Relaxed structures: BiGaO3

The amount of N in BiGaO3 was varied, by putting it in place of one O atom in cells of 20 and 10 atoms. In each cell the atoms and the lattice relaxed.

N substituting for O in BiGaO3 (R3c), 16.7% N, spin-polarized, relaxed in PBE:
10
Lattice="-5.5677 -0.0301 0.0969 2.8102 4.8914 -0.0314 2.8563 -1.6268 -4.7884" pbc="T T T"
Ga 2.804 1.63 -4.44
O 2.562 3.371 -3.583
O 1.619 0.423 -3.468
O -1.052 1.095 -3.518
Bi -0.035 3.261 -2.831
Ga 0.018 -0.014 -2.017
O 1.127 4.452 -1.19
O 0.528 1.656 -1.122
N -1.483 3.553 -1.093
Bi -2.783 1.637 -0.385
